Monoclinic W2Mo2Te3SSe4 from first principles

W2Mo2Te3SSe4 was derived from WMoS2Se2 (Pm; itself made from WSe2 by substitution) by replacing 75% of the S by Te in an ordered pattern.

Structure relaxed by r2SCAN+D3(BJ) in the program VASP. Relaxed separately: PBE+D3(BJ) (GPAW) and the machine-learned potential PET-OMAD-S+D3(BJ).

Computing times, on virtual CPUs of a shared server
Method | k-points | One run
r2SCAN+D3(BJ) (VASP) | 5×8×2 | not given
r2SCAN+D3(BJ) (GPAW) | 5×8×2 | 5.5 min on 8 CPUs
PBE+D3(BJ) (GPAW) | 5×8×2 | 2.1 min on 4 CPUs
revTPSS (VASP) | 5×8×2 | not given
PET-OMAD-S+D3(BJ) | n/a | under 1 s on 1 CPU
One run is the wall time to compute the 12-atom cell from scratch, at fixed geometry with those k-points, plus any analysis of its bands, orbitals and charges, which differs between methods.

Spin-orbit coupling is left out of the properties listed below, though the crystal holds Te and W. The formation energy's elemental references include the S8 molecule.

Method | Band gap (eV) | Formation energy (eV/atom) | Volume per atom (Å³) | Bulk modulus (GPa)
r2SCAN+D3(BJ) | 0.81 | −0.523 | 22.03 | n/a
PBE+D3(BJ) | 0.57 | −0.488 | 21.03 | n/a
PET-OMAD-S+D3(BJ) | n/a | −0.495 | 19.99 | 72

In r2SCAN+D3(BJ) the gap is indirect; the valence edge is mainly Mo d and W d; the conduction edge is mainly Mo d and W d.

At 0 K, PET-OMAD-S+D3(BJ) finds no imaginary vibration in a supercell of 24 atoms. Its r2SCAN+D3(BJ) energy of mixing from WMoS2Se2 and WMoTe2Se2 in the Pm structure is +12 meV/atom.

Monoclinic, Pm (No. 6), with a = 5.814 Å, b = 3.368 Å, c = 13.500 Å, β = 90.2°
S 1b (0.317, 1/2, 0.8666)
Te 1b (0.311, 1/2, 0.6181), 1a (0.186, 0, 0.1062), 1b (0.690, 1/2, 0.3861)
Se 1a (0.187, 0, 0.3653), 1a (0.812, 0, 0.8819), 1a (0.813, 0, 0.6390), 1b (0.684, 1/2, 0.1261)
Mo 1a (0.148, 0, 0.7592), 1a (0.852, 0, 0.2457)
W 1b (0.355, 1/2, 0.2464), 1b (0.646, 1/2, 0.7593)